Crystal record: V2Mn (I4/mmm)

V2Mn was modelled from Ta2Mn (I4/mmm) by replacing Ta by Nb, then replacing Nb by V.

r2SCAN: meta-GGA DFT (our DFT code), gave the structure
HSE06: hybrid DFT (our DFT code), at the r2SCAN geometry
PBEsol: plane-wave DFT (Quantum ESPRESSO), relaxed for itself
MACE-MPA-0: machine-learned potential, relaxed for itself

Computing times, on virtual CPUs of a shared AMD EPYC server
Method | k-points | One run
r2SCAN (our DFT code) | 13×13×13 | 24 s on 1 CPU
r2SCAN (VASP) | 13×13×13 | not given
PBEsol (Quantum ESPRESSO) | 13×13×13 | not given
r2SCAN+SOC (VASP) | 13×13×13 | not given
TPSS (VASP) | 13×13×13 | not given
OFR2 (VASP) | 13×13×13 | not given
HSE06 (our DFT code) | 11×11×11 | 28 s on 4 CPUs
RPA@PBEsol (VASP) | n/a | not given
MACE-MPA-0 | n/a | under 1 s on 1 CPU
PBEsol+DMFT (w2dynamics) | 18×18×18 | not given
One run is the wall time to compute the 3-atom cell from scratch, at fixed geometry with those k-points, plus any analysis of its bands, orbitals and charges, which differs between methods. The RPA's time for a cell covers about twenty starts of its program, on the primitive cell and several k-meshes, which count as one run. DMFT's k-points and times are for primitive cells, which can have fewer atoms, and one run covers its bands and all the iterations of its loop.

The properties listed below are for a state with no moment on Mn. The formation energy's elemental references include antiferromagnetic fcc Mn. The Fermi velocity is from interpolated bands, which at times puts it 10 to 20% too low. HSE06 tends to make a metal's bands too wide and its moments too large, so a GGA is often nearer to measurement. The density of states is a broadened average over interpolated bands, and can be 20% or more from the value at the Fermi level itself.

data_V2Mn
_symmetry_space_group_name_H-M 'I4/mmm'
_symmetry_Int_Tables_number 139
_cell_length_a 2.874
_cell_length_b 2.874
_cell_length_c 8.811
_cell_angle_alpha 90
_cell_angle_beta 90
_cell_angle_gamma 90
loop_
_atom_site_label
_atom_site_fract_x
_atom_site_fract_y
_atom_site_fract_z
Mn1 0 0 0
V1 0 0 0.3399

Property | Method and value
Formation energy (eV/atom) | r2SCAN gives −0.146, PBEsol gives −0.264, MACE-MPA-0 gives −0.249
Volume per atom (Å³) | r2SCAN gives 12.13, PBEsol gives 11.87, MACE-MPA-0 gives 12.42
Bulk modulus (GPa) | MACE-MPA-0 gives 226
Density of states at E_F (states/eV per atom) | r2SCAN gives 0.46, HSE06 gives 0.37, PBEsol gives 0.48
Highest phonon at Γ (cm⁻¹) | MACE-MPA-0 gives 322
Mean Fermi velocity (10⁵ m/s) | r2SCAN gives 5.1, HSE06 gives 5.8, PBEsol gives 5.3

It has no band gap in r2SCAN, and the states at the Fermi level are mainly V d. It has none in HSE06 either. Dynamical mean-field theory (PBEsol+DMFT in w2dynamics; U = 6 eV and J = 0.76 eV on Mn d; U = 4.9 eV and J = 0.64 eV on V d) describes the paramagnet at 600 K. Such results depend on U and J. The paramagnet is a Fermi liquid. It has a mass enhancement of 1.2 and no large unscreened d moment.

At 0 K, LDA in our DFT code finds no imaginary vibration at the zone centre. The RPA's numerical error is about 5 meV per atom in a crystal with a clear gap and 15 in one without (40 in a magnetic metal), or at times three times that, so it doesn't resolve smaller differences. Its formation energies count from magnetic elements whose own energies can be 0.1 to 0.2 eV per atom off. In RPA@PBEsol (VASP), at the r2SCAN geometry and so with some strain energy, this crystal's formation energy from the elements is −0.233 eV/atom.